Relaxed structures: Si2CGe

One point defect at a time was put into Si2CGe: C vacancy (site 1 of 3); Si vacancy (site 4 of 6); Si vacancy (site 5 of 6). The perfect cell has 36 atoms. Its lattice was held, and the atoms relaxed.

Si2CGe (P3m1), relaxed in PBEsol (GPAW):
{"group": "P3m1", "cell": {"a": 3.45, "c": 17.711}, "sites": [["C", "1a", 0, 0, 0.3651], ["C", "1a", 0, 0, 0.8949], ["C", "1b", "1/3", "2/3", 0.0322], ["Ge", "1b", "1/3", "2/3", 0.731], ["Ge", "1c", "2/3", "1/3", 0.202], ["Ge", "1c", "2/3", "1/3", 0.5358], ["Si", "1a", 0, 0, 0.0026], ["Si", "1a", 0, 0, 0.4727], ["Si", "1b", "1/3", "2/3", 0.1392], ["Si", "1b", "1/3", "2/3", 0.8663], ["Si", "1c", "2/3", "1/3", 0.3358], ["Si", "1c", "2/3", "1/3", 0.6686]]}

A neutral C vacancy (site 1 of 3) in Si2CGe (P3m1), 36-atom cell, relaxed in PBEsol (GPAW):
{"group": "P31m", "cell": {"a": 5.975, "c": 17.711}, "sites": [["C", "1a", 0, 0, 0.6319], ["C", "2b", "1/3", "2/3", 0.1033], ["C", "2b", "1/3", "2/3", 0.6328], ["C", "3c", 0, 0.5993, 0.9656], ["Ge", "3c", 0, 0.3328, 0.4608], ["Ge", "3c", 0, 0.3368, 0.7983], ["Ge", "3c", 0, 0.6678, 0.2628], ["Si", "1a", 0, 0, 0.0747], ["Si", "1a", 0, 0, 0.5246], ["Si", "2b", "1/3", "2/3", 0.5248], ["Si", "2b", "1/3", "2/3", 0.9942], ["Si", "3c", 0, 0.3308, 0.6633], ["Si", "3c", 0, 0.3345, 0.3275], ["Si", "3c", 0, 0.6343, 0.1267], ["Si", "3c", 0, 0.6713, 0.8664]]}

A neutral Si vacancy (site 4 of 6) in Si2CGe (P3m1), 36-atom cell, relaxed in PBEsol (GPAW):
{"group": "P31m", "cell": {"a": 5.975, "c": 17.711}, "sites": [["C", "1a", 0, 0, 0.9935], ["C", "2b", "1/3", "2/3", 0.9624], ["C", "3c", 0, 0.3347, 0.6362], ["C", "3c", 0, 0.3528, 0.1043], ["Ge", "1a", 0, 0, 0.2543], ["Ge", "2b", "1/3", "2/3", 0.2717], ["Ge", "3c", 0, 0.6676, 0.4641], ["Ge", "3c", 0, 0.7351, 0.8041], ["Si", "1a", 0, 0, 0.1071], ["Si", "2b", "1/3", "2/3", 0.1349], ["Si", "2b", "1/3", "2/3", 0.8547], ["Si", "3c", 0, 0.3338, 0.5288], ["Si", "3c", 0, 0.3393, 0.9957], ["Si", "3c", 0, 0.6686, 0.6693], ["Si", "3c", 0, 0.6851, 0.3307]]}

A neutral Si vacancy (site 5 of 6) in Si2CGe (P3m1), 36-atom cell, relaxed in PBEsol (GPAW):
{"group": "P31m", "cell": {"a": 5.975, "c": 17.711}, "sites": [["C", "1a", 0, 0, 0.1062], ["C", "1a", 0, 0, 0.6385], ["C", "2b", "1/3", "2/3", 0.1058], ["C", "2b", "1/3", "2/3", 0.6294], ["C", "3c", 0, 0.6681, 0.967], ["Ge", "3c", 0, 0.2595, 0.4715], ["Ge", "3c", 0, 0.3373, 0.7935], ["Ge", "3c", 0, 0.6709, 0.2717], ["Si", "1a", 0, 0, 0.9985], ["Si", "2b", "1/3", "2/3", 0.5207], ["Si", "2b", "1/3", "2/3", 0.998], ["Si", "3c", 0, 0.322, 0.6567], ["Si", "3c", 0, 0.3373, 0.338], ["Si", "3c", 0, 0.6664, 0.1368], ["Si", "3c", 0, 0.6694, 0.8595]]}
